Relaxed structures: MnRhSb

In MnRhSb, a fraction x of the Rh atoms was replaced by Au. Every composition used one cell of 12 atoms with 4 of these sites, and the atoms and the lattice relaxed.

MnRhSb (F-43m), spin-polarized, relaxed in PBEsol (VASP):
{"group": "F-43m", "cell": {"a": 6.005}, "sites": [["Mn", "4a", 0, 0, 0], ["Rh", "4c", 0.25, 0.25, 0.25], ["Sb", "4b", 0, 0, 0.5]]}

MnRhSb (F-43m), spin-polarized, relaxed in BEEF-vdW (VASP):
{"group": "F-43m", "cell": {"a": 6.146}, "sites": [["Mn", "4a", 0, 0, 0], ["Rh", "4c", 0.25, 0.25, 0.25], ["Sb", "4b", 0, 0, 0.5]]}

MnRhSb (F-43m), spin-polarized, relaxed in LAK (VASP):
{"group": "F-43m", "cell": {"a": 6.211}, "sites": [["Mn", "4a", 0, 0, 0], ["Rh", "4c", 0.25, 0.25, 0.25], ["Sb", "4b", 0, 0, 0.5]]}

Mn4Rh3AuSb4 (P-43m), spin-polarized, relaxed in BEEF-vdW (VASP):
{"group": "P-43m", "cell": {"a": 6.226}, "sites": [["Au", "1a", 0, 0, 0], ["Mn", "4e", 0.2543, 0.2543, 0.7457], ["Rh", "3c", 0, 0.5, 0.5], ["Sb", "4e", 0.2594, 0.2594, 0.2594]]}

Mn4Rh3AuSb4 (P-43m), spin-polarized, relaxed in LAK (VASP):
{"group": "P-43m", "cell": {"a": 6.281}, "sites": [["Au", "1a", 0, 0, 0], ["Mn", "4e", 0.2524, 0.2524, 0.7476], ["Rh", "3c", 0, 0.5, 0.5], ["Sb", "4e", 0.2597, 0.2597, 0.2597]]}

Mn2RhAuSb2 (P-4m2), spin-polarized, relaxed in BEEF-vdW (VASP):
{"group": "P-4m2", "cell": {"a": 4.382, "c": 6.577}, "sites": [["Au", "1c", 0.5, 0.5, 0.5], ["Mn", "2g", 0, 0.5, 0.2371], ["Rh", "1a", 0, 0, 0], ["Sb", "2g", 0, 0.5, 0.7705]]}

Mn2RhAuSb2 (P-4m2), spin-polarized, relaxed in LAK (VASP):
{"group": "P-4m2", "cell": {"a": 4.438, "c": 6.522}, "sites": [["Au", "1c", 0.5, 0.5, 0.5], ["Mn", "2g", 0, 0.5, 0.2409], ["Rh", "1a", 0, 0, 0], ["Sb", "2g", 0, 0.5, 0.7703]]}

Mn4RhAu3Sb4 (P-43m), spin-polarized, relaxed in BEEF-vdW (VASP):
{"group": "P-43m", "cell": {"a": 6.424}, "sites": [["Au", "3d", 0, 0, 0.5], ["Mn", "4e", 0.2573, 0.2573, 0.2573], ["Rh", "1b", 0.5, 0.5, 0.5], ["Sb", "4e", 0.2602, 0.2602, 0.7398]]}

Mn4RhAu3Sb4 (P-43m), spin-polarized, relaxed in LAK (VASP):
{"group": "P-43m", "cell": {"a": 6.445}, "sites": [["Au", "3d", 0, 0, 0.5], ["Mn", "4e", 0.2561, 0.2561, 0.2561], ["Rh", "1b", 0.5, 0.5, 0.5], ["Sb", "4e", 0.2597, 0.2597, 0.7403]]}

MnAuSb (F-43m), spin-polarized, relaxed in PBEsol (VASP):
{"group": "F-43m", "cell": {"a": 6.338}, "sites": [["Au", "4c", 0.25, 0.25, 0.25], ["Mn", "4a", 0, 0, 0], ["Sb", "4b", 0, 0, 0.5]]}

MnAuSb (F-43m), spin-polarized, relaxed in BEEF-vdW (VASP):
{"group": "F-43m", "cell": {"a": 6.519}, "sites": [["Au", "4c", 0.25, 0.25, 0.25], ["Mn", "4a", 0, 0, 0], ["Sb", "4b", 0, 0, 0.5]]}

MnAuSb (F-43m), spin-polarized, relaxed in LAK (VASP):
{"group": "F-43m", "cell": {"a": 6.538}, "sites": [["Au", "4c", 0.25, 0.25, 0.25], ["Mn", "4a", 0, 0, 0], ["Sb", "4b", 0, 0, 0.5]]}
